Relaxed structures: KMnF3

In KMnF3, every K atom was replaced by Na, Rb, Cs or Tl. Each began in the structure of KMnF3, and the atoms and the lattice relaxed within its symmetry.

KMnF3 (Pm-3m), spin-polarized, not the ground state, relaxed in PBE (Quantum ESPRESSO):
{"group": "Pm-3m", "cell": {"a": 4.248}, "sites": [["F", "3d", 0, 0, 0.5], ["K", "1b", 0.5, 0.5, 0.5], ["Mn", "1a", 0, 0, 0]]}

KMnF3 (Pm-3m), spin-polarized, not the ground state, relaxed in r2SCAN (VASP):
{"group": "Pm-3m", "cell": {"a": 4.184}, "sites": [["F", "3d", 0, 0, 0.5], ["K", "1b", 0.5, 0.5, 0.5], ["Mn", "1a", 0, 0, 0]]}

NaMnF3 (Pm-3m), spin-polarized, not the ground state, unstable to distortion according to a learned potential, relaxed in PBE (Quantum ESPRESSO):
{"group": "Pm-3m", "cell": {"a": 4.192}, "sites": [["F", "3d", 0, 0, 0.5], ["Mn", "1a", 0, 0, 0], ["Na", "1b", 0.5, 0.5, 0.5]]}

NaMnF3 (Pm-3m), spin-polarized, not the ground state, unstable to distortion according to a learned potential, relaxed in PBEsol (GPAW):
{"group": "Pm-3m", "cell": {"a": 4.154}, "sites": [["F", "3d", 0, 0, 0.5], ["Mn", "1a", 0, 0, 0], ["Na", "1b", 0.5, 0.5, 0.5]]}

NaMnF3 (Pm-3m), spin-polarized, not the ground state, unstable to distortion according to a learned potential, relaxed in r2SCAN (VASP):
{"group": "Pm-3m", "cell": {"a": 4.133}, "sites": [["F", "3d", 0, 0, 0.5], ["Mn", "1a", 0, 0, 0], ["Na", "1b", 0.5, 0.5, 0.5]]}

RbMnF3 (Pm-3m), spin-polarized, not the ground state, relaxed in PBE (Quantum ESPRESSO):
{"group": "Pm-3m", "cell": {"a": 4.3}, "sites": [["F", "3d", 0, 0, 0.5], ["Mn", "1a", 0, 0, 0], ["Rb", "1b", 0.5, 0.5, 0.5]]}

RbMnF3 (Pm-3m), spin-polarized, not the ground state, relaxed in PBEsol (GPAW):
{"group": "Pm-3m", "cell": {"a": 4.239}, "sites": [["F", "3d", 0, 0, 0.5], ["Mn", "1a", 0, 0, 0], ["Rb", "1b", 0.5, 0.5, 0.5]]}

RbMnF3 (Pm-3m), spin-polarized, not the ground state, relaxed in r2SCAN (VASP):
{"group": "Pm-3m", "cell": {"a": 4.232}, "sites": [["F", "3d", 0, 0, 0.5], ["Mn", "1a", 0, 0, 0], ["Rb", "1b", 0.5, 0.5, 0.5]]}

CsMnF3 (Pm-3m), spin-polarized, not the ground state, relaxed in PBE (Quantum ESPRESSO):
{"group": "Pm-3m", "cell": {"a": 4.384}, "sites": [["Cs", "1b", 0.5, 0.5, 0.5], ["F", "3d", 0, 0, 0.5], ["Mn", "1a", 0, 0, 0]]}

CsMnF3 (Pm-3m), spin-polarized, not the ground state, relaxed in PBEsol (GPAW):
{"group": "Pm-3m", "cell": {"a": 4.315}, "sites": [["Cs", "1b", 0.5, 0.5, 0.5], ["F", "3d", 0, 0, 0.5], ["Mn", "1a", 0, 0, 0]]}

TlMnF3 (Pm-3m), spin-polarized, not the ground state, relaxed in PBE (Quantum ESPRESSO):
{"group": "Pm-3m", "cell": {"a": 4.301}, "sites": [["F", "3d", 0, 0, 0.5], ["Mn", "1a", 0, 0, 0], ["Tl", "1b", 0.5, 0.5, 0.5]]}

TlMnF3 (Pm-3m), spin-polarized, not the ground state, relaxed in PBEsol (GPAW):
{"group": "Pm-3m", "cell": {"a": 4.234}, "sites": [["F", "3d", 0, 0, 0.5], ["Mn", "1a", 0, 0, 0], ["Tl", "1b", 0.5, 0.5, 0.5]]}

TlMnF3 (Pm-3m), held on the lattice of KMnF3, spin-polarized, relaxed in PBE (Quantum ESPRESSO):
{"group": "Pm-3m", "cell": {"a": 4.248}, "sites": [["F", "3d", 0, 0, 0.5], ["Mn", "1a", 0, 0, 0], ["Tl", "1b", 0.5, 0.5, 0.5]]}

TlMnF3 (Pm-3m), held on the lattice of KMnF3, spin-polarized, relaxed in PBEsol (GPAW):
{"group": "Pm-3m", "cell": {"a": 4.199}, "sites": [["F", "3d", 0, 0, 0.5], ["Mn", "1a", 0, 0, 0], ["Tl", "1b", 0.5, 0.5, 0.5]]}

TlMnF3 (Pm-3m), held on the lattice of KMnF3, spin-polarized, relaxed in r2SCAN (VASP):
{"group": "Pm-3m", "cell": {"a": 4.184}, "sites": [["F", "3d", 0, 0, 0.5], ["Mn", "1a", 0, 0, 0], ["Tl", "1b", 0.5, 0.5, 0.5]]}
